Relaxed structures: TiS

In TiS, one Ti atom in 18 was replaced by In or Sb. All runs used one cell of 36 atoms, in which the atoms and the lattice relaxed.

In substituting for Ti in TiS (P63/mmc), 1 in 18, relaxed in r2SCAN:
{"group": "R-3m", "cell": {"a": 9.855, "c": 19.49}, "sites": [["In", "3a", 0, 0, 0], ["S", "18h", 0.1042, 0.5521, 0.5734], ["S", "18h", 0.1063, 0.5531, 0.9184], ["S", "18h", 0.1106, 0.2211, 0.586], ["Ti", "3b", 0, 0, 0.5], ["Ti", "6c", 0, 0, 0.1708], ["Ti", "6c", 0, 0, 0.3321], ["Ti", "18f", 0, 0.3255, 0], ["Ti", "18g", 0, 0.3208, 0.5]]}

In substituting for Ti in TiS (P63/mmc), 1 in 18, relaxed in PBEsol:
{"group": "R-3m", "cell": {"a": 9.685, "c": 19.413}, "sites": [["In", "3a", 0, 0, 0], ["S", "18h", 0.1028, 0.5514, 0.5755], ["S", "18h", 0.1074, 0.5537, 0.9174], ["S", "18h", 0.1103, 0.2206, 0.5855], ["Ti", "3b", 0, 0, 0.5], ["Ti", "6c", 0, 0, 0.1693], ["Ti", "6c", 0, 0, 0.3318], ["Ti", "18f", 0, 0.3313, 0], ["Ti", "18g", 0, 0.3238, 0.5]]}

In substituting for Ti in TiS (P63/mmc), 1 in 18, relaxed in r2SCAN+SOC:
{"group": "R-3m", "cell": {"a": 9.852, "c": 19.5}, "sites": [["In", "3a", 0, 0, 0], ["S", "18h", 0.1042, 0.5521, 0.5734], ["S", "18h", 0.1062, 0.5531, 0.9183], ["S", "18h", 0.1105, 0.2211, 0.586], ["Ti", "3b", 0, 0, 0.5], ["Ti", "6c", 0, 0, 0.1708], ["Ti", "6c", 0, 0, 0.3321], ["Ti", "18f", 0, 0.3253, 0], ["Ti", "18g", 0, 0.3209, 0.5]]}

In substituting for Ti in TiS (P63/mmc), 1 in 18, relaxed in HSE06:
{"group": "R-3m", "cell": {"a": 9.707, "c": 19.571}, "sites": [["In", "3a", 0, 0, 0], ["S", "18h", 0.1046, 0.5523, 0.5729], ["S", "18h", 0.1063, 0.5531, 0.9187], ["S", "18h", 0.1105, 0.2211, 0.5858], ["Ti", "3b", 0, 0, 0.5], ["Ti", "6c", 0, 0, 0.171], ["Ti", "6c", 0, 0, 0.3321], ["Ti", "18f", 0, 0.3224, 0], ["Ti", "18g", 0, 0.32, 0.5]]}

Sb substituting for Ti in TiS (P63/mmc), 1 in 18, relaxed in r2SCAN:
{"group": "R-3m", "cell": {"a": 9.872, "c": 19.57}, "sites": [["S", "18h", 0.1003, 0.5501, 0.5705], ["S", "18h", 0.1058, 0.5529, 0.9188], ["S", "18h", 0.1102, 0.2204, 0.5866], ["Sb", "3a", 0, 0, 0], ["Ti", "3b", 0, 0, 0.5], ["Ti", "6c", 0, 0, 0.1697], ["Ti", "6c", 0, 0, 0.3313], ["Ti", "18f", 0, 0.3221, 0], ["Ti", "18g", 0, 0.3176, 0.5]]}

Sb substituting for Ti in TiS (P63/mmc), 1 in 18, relaxed in PBEsol:
{"group": "R-3m", "cell": {"a": 9.708, "c": 19.461}, "sites": [["S", "18h", 0.0985, 0.5492, 0.5743], ["S", "18h", 0.1081, 0.5541, 0.917], ["S", "18h", 0.1099, 0.2197, 0.5858], ["Sb", "3a", 0, 0, 0], ["Ti", "3b", 0, 0, 0.5], ["Ti", "6c", 0, 0, 0.1677], ["Ti", "6c", 0, 0, 0.3312], ["Ti", "18f", 0, 0.333, 0], ["Ti", "18g", 0, 0.3219, 0.5]]}

Sb substituting for Ti in TiS (P63/mmc), 1 in 18, relaxed in r2SCAN+SOC:
{"group": "R-3m", "cell": {"a": 9.87, "c": 19.586}, "sites": [["S", "18h", 0.1005, 0.5503, 0.5697], ["S", "18h", 0.1053, 0.5526, 0.9192], ["S", "18h", 0.1102, 0.2205, 0.5868], ["Sb", "3a", 0, 0, 0], ["Ti", "3b", 0, 0, 0.5], ["Ti", "6c", 0, 0, 0.1701], ["Ti", "6c", 0, 0, 0.3313], ["Ti", "18f", 0, 0.3193, 0], ["Ti", "18g", 0, 0.3169, 0.5]]}

Sb substituting for Ti in TiS (P63/mmc), 1 in 18, relaxed in HSE06:
{"group": "R-3m", "cell": {"a": 9.727, "c": 19.636}, "sites": [["S", "18h", 0.1006, 0.5503, 0.5703], ["S", "18h", 0.1059, 0.5529, 0.9189], ["S", "18h", 0.1099, 0.2198, 0.5865], ["Sb", "3a", 0, 0, 0], ["Ti", "3b", 0, 0, 0.5], ["Ti", "6c", 0, 0, 0.1701], ["Ti", "6c", 0, 0, 0.3312], ["Ti", "18f", 0, 0.3195, 0], ["Ti", "18g", 0, 0.3172, 0.5]]}
